Relaxed structures: NbZrO4

One point defect at a time was put into strained NbZrO4: O vacancy (4-fold site); Nb interstitial. The perfect cell has 24 atoms. Its lattice was held, and the atoms relaxed.

A neutral O vacancy (4-fold site) in NbZrO4 (P-4m2), under -2.4% of biaxial strain in the (001) plane, 24-atom cell, relaxed in PBEsol (Quantum ESPRESSO):
23
Lattice="0 6.9462 0 -6.9462 0 0 3.4731 3.4731 5.1321" pbc="T T T"
Zr -6.908 3.473 0.047
Zr -3.511 3.473 0.047
O -5.21 3.473 1.018
O -1.737 3.473 1.064
O -5.21 6.946 1.05
O -1.737 6.946 1.122
O -3.435 1.724 1.549
O -0.038 1.724 1.549
O -3.435 5.222 1.549
O -0.038 5.222 1.549
Nb -1.737 1.714 2.508
Nb -1.737 5.232 2.508
Nb 1.737 5.586 2.714
Nb 1.737 8.306 2.714
O -1.737 3.473 3.515
O -1.737 6.946 3.546
O 1.737 3.473 3.69
O -3.499 5.245 4.033
O 0.026 5.245 4.033
O -3.499 8.647 4.033
O 0.026 8.647 4.033
Zr 0.081 3.473 5.06
Zr 3.392 3.473 5.06

A neutral Nb interstitial in NbZrO4 (P-4m2), under -2.4% of biaxial strain in the (001) plane, 24-atom cell, relaxed in PBEsol (Quantum ESPRESSO):
{"group": "I-4m2", "cell": {"a": 6.946, "c": 10.264}, "sites": [["Nb", "2a", 0, 0, 0], ["Nb", "2c", 0, 0.5, 0.25], ["Nb", "2d", 0, 0.5, 0.75], ["Nb", "4e", 0, 0, 0.2578], ["O", "8i", 0, 0.2468, 0.1234], ["O", "8i", 0, 0.2469, 0.8768], ["O", "8i", 0, 0.2577, 0.6355], ["O", "8i", 0, 0.2578, 0.3646], ["Zr", "8g", 0.2297, 0.2297, 0.5]]}
